Computed properties of HfTaSi2C4 (P3m1)

The starting structure is that of SiC (P6_3mc), with 1/4 of the Si replaced by Hf and 1/4 of the Si replaced by Ta in one ordered arrangement.

How was it computed?
We optimised the atoms and lattice with plane-wave r2SCAN in VASP, keeping the symmetry. We then ran RPA@r2SCAN (VASP) on the result. For comparison we relaxed it with PBEsol (VASP).

Computing times, on virtual CPUs of a shared Intel Xeon server
Method | k-points | One run
r2SCAN (VASP) | 13×13×4 | 4.1 min on 1 CPU
PBEsol (VASP) | 13×13×4 | 76 s on 1 CPU
LAK (VASP) | 13×13×4 | 3.7 min on 2 CPUs
r2SCAN-L (VASP) | 13×13×4 | 3.6 min on 1 CPU
HSE06 (VASP) | 12×12×4 | 21 min on 16 CPUs
RPA@r2SCAN (VASP) | n/a | 69 min on 16 CPUs
One run is the wall time to compute the 8-atom cell from scratch, at fixed geometry with those k-points, plus any analysis of its bands, orbitals and charges, which differs between methods. HSE06 (VASP) takes its exact exchange from every second k-point along each axis. The RPA's time for a cell covers about twenty starts of its program, on the primitive cell and several k-meshes, which count as one run.

The formation energy's elemental references include diamond-cubic C. The RPA's numerical error is about 5 meV per atom in a crystal with a clear gap and 15 in one without, or at times three times that, so it doesn't resolve smaller differences. Optical values are for the mean permittivity over polarisations, from direct transitions, broadened by 0.1 eV or more, and lack excitons, local fields and phonons. They have a k-mesh of their own (20×20×6), which can leave them a few per cent off. Free electrons have Gaussian fillings of 0.2 eV here, and an assumed damping of 0.1 eV. In tests on known metals, the reflectance of orange or red light was typically 5 points off, but up to 30 in coloured ones such as copper and gold. In tests on known crystals, the index and extinction at 193 nm were typically 0.1 off, and at times 0.6.

What does the calculation predict?
Property | Method and value
Formation energy (eV/atom) | r2SCAN gives −0.157, PBEsol gives −0.028, RPA@r2SCAN gives −0.076
Volume per atom (Å³) | r2SCAN gives 12.67, PBEsol gives 12.54
Reflectance at 589 nm (%) | r2SCAN gives 26.1, PBEsol gives 34.0
Refractive index at 589 nm | r2SCAN gives 2.77, PBEsol gives 3.27
Extinction coefficient at 193 nm | r2SCAN gives 2.13, PBEsol gives 2.33

It has no band gap in r2SCAN, and the states at the Fermi level are mainly Ta d and Hf d. It has none in HSE06 either.

What is known of its stability?
At 0 K, the machine-learned potential PET-OMat-S finds no imaginary vibration in a supercell of 32 atoms.

Where are the atoms?
The crystal is trigonal, P3m1 (No. 156), with a = 3.272 Å, c = 10.929 Å. Its sites are C 1c (2/3, 1/3, 0.7735), 1b (1/3, 2/3, 0.2241), 1a (0, 0, 0.5103), 1a (0, 0, 0.9978); Si 1c (2/3, 1/3, 0.9456), 1a (0, 0, 0.1752); Hf 1b (1/3, 2/3, 0.4295); Ta 1a (0, 0, 0.6960).